Crystal record: LuGdO3 (P3m1)

This crystal was modelled from LaGdO3 (P3m1; itself made from La2O3 by substitution) by replacing La by Lu.

How was it computed?
We optimised the atoms and lattice with plane-wave PBEsol in VASP, keeping the symmetry. We then ran the hybrid HSE03 (VASP) on the result. For comparison we relaxed it with the machine-learned potential MACE-MPA-0.

Computing times, on virtual CPUs of a shared server
Method | k-points | One run
PBEsol (VASP) | 7×7×4 | 2.7 min on 2 CPUs
r2SCAN (VASP) | 7×7×4 | 7.3 min on 1 CPU
HSE03 (VASP) | 4×4×2 | 10 min on 4 CPUs
MACE-MPA-0 | n/a | under 1 s on 1 CPU
One run is the wall time to compute the 5-atom cell from scratch, at fixed geometry with those k-points, plus any analysis of its bands, orbitals and charges, which differs between methods.

PBEsol: The 4f electrons are frozen in the core as in Lu3+, so there are no 4f levels or moments; without U the 4f levels lie too near the Fermi level. HSE03: The 4f electrons are frozen in the core as in Lu3+, so there are no 4f levels or moments; an open 4f shell can settle in one of several states. PBEsol (VASP): With the Lu_3 pseudopotential, Lu's bonds to O and F come out up to about 1% shorter than in all-electron runs with the same functional, and volumes up to 4% smaller. The spins were started parallel, and another order may lie lower. A review of the runs doubts the band gap from HSE03 (VASP), as the k-points may have missed a band edge, or a crossing of bands.

Where are the atoms?
{"space_group": "P3m1 (No. 156)", "abc_angstrom": [3.618, 3.618, 5.747], "angles": [90, 90, 120], "sites": [["O", "1b", 0.3333, 0.6667, 0.3644], ["O", "1a", 0, 0, 0.6576], ["O", "1c", 0.6667, 0.3333, 0.9964], ["Lu", "1b", 0.3333, 0.6667, 0.7429], ["Gd", "1a", 0, 0, 0.2387]]}

What does the calculation predict?
Method | Band gap (eV) | Formation energy (eV/atom) | Spin moment per atom (μB) | Volume per atom (Å³)
PBEsol | 3.31 | −3.648 | 1.40 | 13.03
HSE03 | 5.53 | n/a | 1.40 | n/a
MACE-MPA-0 | n/a | −3.665 | n/a | 13.55

In PBEsol the valence edge is mainly O p; the conduction edge is mainly Gd f.

What is known of its stability?
At 0 K, MACE-MPA-0 finds no imaginary vibration in a supercell of 40 atoms.